Relaxed structures: SnSi5C3Ge3

In SnSi5C3Ge3, every Sn atom was replaced by Zr, Hf or Pb. Each began in the structure of SnSi5C3Ge3, and the atoms and the lattice relaxed within its symmetry.

SnSi5C3Ge3 (P3m1), unstable to distortion according to a learned potential, relaxed in r2SCAN (VASP):
{"group": "P3m1", "cell": {"a": 3.255, "c": 20.503}, "sites": [["C", "1a", 0, 0, 0.8834], ["C", "1c", "2/3", "1/3", 0.0055], ["C", "1c", "2/3", "1/3", 0.3004], ["Ge", "1a", 0, 0, 0.1585], ["Ge", "1a", 0, 0, 0.4625], ["Ge", "1c", "2/3", "1/3", 0.7333], ["Si", "1a", 0, 0, 0.2757], ["Si", "1a", 0, 0, 0.975], ["Si", "1c", "2/3", "1/3", 0.097], ["Si", "1c", "2/3", "1/3", 0.3951], ["Si", "1c", "2/3", "1/3", 0.8525], ["Sn", "1a", 0, 0, 0.6111]]}

SnSi5C3Ge3 (P3m1), unstable to distortion according to a learned potential, relaxed in PBEsol (VASP):
{"group": "P3m1", "cell": {"a": 3.188, "c": 20.78}, "sites": [["C", "1a", 0, 0, 0.8817], ["C", "1c", "2/3", "1/3", 0.0024], ["C", "1c", "2/3", "1/3", 0.3007], ["Ge", "1a", 0, 0, 0.1595], ["Ge", "1a", 0, 0, 0.4709], ["Ge", "1c", "2/3", "1/3", 0.7339], ["Si", "1a", 0, 0, 0.2746], ["Si", "1a", 0, 0, 0.9727], ["Si", "1c", "2/3", "1/3", 0.093], ["Si", "1c", "2/3", "1/3", 0.3932], ["Si", "1c", "2/3", "1/3", 0.8518], ["Sn", "1a", 0, 0, 0.6157]]}

SnSi5C3Ge3 (P3m1), unstable to distortion according to a learned potential, relaxed in rSCAN (VASP):
{"group": "P3m1", "cell": {"a": 3.249, "c": 20.557}, "sites": [["C", "1a", 0, 0, 0.8834], ["C", "1c", "2/3", "1/3", 0.005], ["C", "1c", "2/3", "1/3", 0.3002], ["Ge", "1a", 0, 0, 0.1585], ["Ge", "1a", 0, 0, 0.463], ["Ge", "1c", "2/3", "1/3", 0.7337], ["Si", "1a", 0, 0, 0.2757], ["Si", "1a", 0, 0, 0.9746], ["Si", "1c", "2/3", "1/3", 0.0961], ["Si", "1c", "2/3", "1/3", 0.3944], ["Si", "1c", "2/3", "1/3", 0.8526], ["Sn", "1a", 0, 0, 0.6127]]}

ZrSi5C3Ge3 (P3m1), unstable to distortion according to a learned potential, relaxed in r2SCAN (VASP):
{"group": "P3m1", "cell": {"a": 3.216, "c": 20.009}, "sites": [["C", "1a", 0, 0, 0.8751], ["C", "1c", "2/3", "1/3", 0.0003], ["C", "1c", "2/3", "1/3", 0.306], ["Ge", "1a", 0, 0, 0.1594], ["Ge", "1a", 0, 0, 0.4805], ["Ge", "1c", "2/3", "1/3", 0.7239], ["Si", "1a", 0, 0, 0.2799], ["Si", "1a", 0, 0, 0.9691], ["Si", "1c", "2/3", "1/3", 0.0941], ["Si", "1c", "2/3", "1/3", 0.4025], ["Si", "1c", "2/3", "1/3", 0.8434], ["Zr", "1a", 0, 0, 0.6158]]}

ZrSi5C3Ge3 (P3m1), unstable to distortion according to a learned potential, relaxed in PBEsol (VASP):
{"group": "P3m1", "cell": {"a": 3.177, "c": 20.156}, "sites": [["C", "1a", 0, 0, 0.8742], ["C", "1c", "2/3", "1/3", 0.3065], ["C", "1c", "2/3", "1/3", 0.9986], ["Ge", "1a", 0, 0, 0.1608], ["Ge", "1a", 0, 0, 0.4839], ["Ge", "1c", "2/3", "1/3", 0.7242], ["Si", "1a", 0, 0, 0.2802], ["Si", "1a", 0, 0, 0.9678], ["Si", "1c", "2/3", "1/3", 0.0919], ["Si", "1c", "2/3", "1/3", 0.4018], ["Si", "1c", "2/3", "1/3", 0.8429], ["Zr", "1a", 0, 0, 0.6172]]}

HfSi5C3Ge3 (P3m1), unstable to distortion according to a learned potential, relaxed in r2SCAN (VASP):
{"group": "P3m1", "cell": {"a": 3.074, "c": 22.251}, "sites": [["C", "1a", 0, 0, 0.8552], ["C", "1c", "2/3", "1/3", 0.3382], ["C", "1c", "2/3", "1/3", 0.9688], ["Ge", "1a", 0, 0, 0.1962], ["Ge", "1a", 0, 0, 0.4989], ["Ge", "1c", "2/3", "1/3", 0.7192], ["Hf", "1a", 0, 0, 0.6199], ["Si", "1a", 0, 0, 0.3077], ["Si", "1a", 0, 0, 0.9415], ["Si", "1c", "2/3", "1/3", 0.0549], ["Si", "1c", "2/3", "1/3", 0.4216], ["Si", "1c", "2/3", "1/3", 0.8279]]}

HfSi5C3Ge3 (P3m1), unstable to distortion according to a learned potential, relaxed in PBEsol (VASP):
{"group": "P3m1", "cell": {"a": 3.05, "c": 22.091}, "sites": [["C", "1a", 0, 0, 0.8586], ["C", "1c", "2/3", "1/3", 0.3323], ["C", "1c", "2/3", "1/3", 0.9733], ["Ge", "1a", 0, 0, 0.1886], ["Ge", "1a", 0, 0, 0.4998], ["Ge", "1c", "2/3", "1/3", 0.7213], ["Hf", "1a", 0, 0, 0.6218], ["Si", "1a", 0, 0, 0.3015], ["Si", "1a", 0, 0, 0.9454], ["Si", "1c", "2/3", "1/3", 0.06], ["Si", "1c", "2/3", "1/3", 0.4168], ["Si", "1c", "2/3", "1/3", 0.8307]]}

PbSi5C3Ge3 (P3m1), unstable to distortion according to a learned potential, relaxed in r2SCAN (VASP):
{"group": "P3m1", "cell": {"a": 3.276, "c": 20.697}, "sites": [["C", "1a", 0, 0, 0.8871], ["C", "1c", "2/3", "1/3", 0.0081], ["C", "1c", "2/3", "1/3", 0.2991], ["Ge", "1a", 0, 0, 0.1585], ["Ge", "1a", 0, 0, 0.4572], ["Ge", "1c", "2/3", "1/3", 0.7381], ["Pb", "1a", 0, 0, 0.6022], ["Si", "1a", 0, 0, 0.2742], ["Si", "1a", 0, 0, 0.9778], ["Si", "1c", "2/3", "1/3", 0.0987], ["Si", "1c", "2/3", "1/3", 0.3927], ["Si", "1c", "2/3", "1/3", 0.8564]]}

PbSi5C3Ge3 (P3m1), unstable to distortion according to a learned potential, relaxed in PBEsol (VASP):
{"group": "P3m1", "cell": {"a": 3.232, "c": 20.748}, "sites": [["C", "1a", 0, 0, 0.8841], ["C", "1c", "2/3", "1/3", 0.0048], ["C", "1c", "2/3", "1/3", 0.2992], ["Ge", "1a", 0, 0, 0.159], ["Ge", "1a", 0, 0, 0.4634], ["Ge", "1c", "2/3", "1/3", 0.7364], ["Pb", "1a", 0, 0, 0.6127], ["Si", "1a", 0, 0, 0.274], ["Si", "1a", 0, 0, 0.975], ["Si", "1c", "2/3", "1/3", 0.0954], ["Si", "1c", "2/3", "1/3", 0.392], ["Si", "1c", "2/3", "1/3", 0.854]]}

PbSi5C3Ge3 (P3m1), unstable to distortion according to a learned potential, relaxed in rSCAN (VASP):
{"group": "P3m1", "cell": {"a": 3.275, "c": 20.702}, "sites": [["C", "1a", 0, 0, 0.8869], ["C", "1c", "2/3", "1/3", 0.0076], ["C", "1c", "2/3", "1/3", 0.2991], ["Ge", "1a", 0, 0, 0.1585], ["Ge", "1a", 0, 0, 0.4576], ["Ge", "1c", "2/3", "1/3", 0.7378], ["Pb", "1a", 0, 0, 0.6036], ["Si", "1a", 0, 0, 0.2746], ["Si", "1a", 0, 0, 0.9774], ["Si", "1c", "2/3", "1/3", 0.0981], ["Si", "1c", "2/3", "1/3", 0.3926], ["Si", "1c", "2/3", "1/3", 0.8562]]}

PbSi5C3Ge3 (P3m1), held on the lattice of SnSi5C3Ge3, relaxed in r2SCAN (VASP):
{"group": "P3m1", "cell": {"a": 3.255, "c": 20.511}, "sites": [["C", "1a", 0, 0, 0.8859], ["C", "1c", "2/3", "1/3", 0.0074], ["C", "1c", "2/3", "1/3", 0.2997], ["Ge", "1a", 0, 0, 0.1591], ["Ge", "1a", 0, 0, 0.4588], ["Ge", "1c", "2/3", "1/3", 0.7368], ["Pb", "1a", 0, 0, 0.6029], ["Si", "1a", 0, 0, 0.275], ["Si", "1a", 0, 0, 0.9771], ["Si", "1c", "2/3", "1/3", 0.0984], ["Si", "1c", "2/3", "1/3", 0.3937], ["Si", "1c", "2/3", "1/3", 0.8551]]}

PbSi5C3Ge3 (P3m1), held on the lattice of SnSi5C3Ge3, relaxed in PBEsol (VASP):
{"group": "P3m1", "cell": {"a": 3.187, "c": 20.784}, "sites": [["C", "1a", 0, 0, 0.883], ["C", "1c", "2/3", "1/3", 0.0033], ["C", "1c", "2/3", "1/3", 0.3001], ["Ge", "1a", 0, 0, 0.1598], ["Ge", "1a", 0, 0, 0.4671], ["Ge", "1c", "2/3", "1/3", 0.7362], ["Pb", "1a", 0, 0, 0.6139], ["Si", "1a", 0, 0, 0.2741], ["Si", "1a", 0, 0, 0.9737], ["Si", "1c", "2/3", "1/3", 0.0935], ["Si", "1c", "2/3", "1/3", 0.3921], ["Si", "1c", "2/3", "1/3", 0.8531]]}
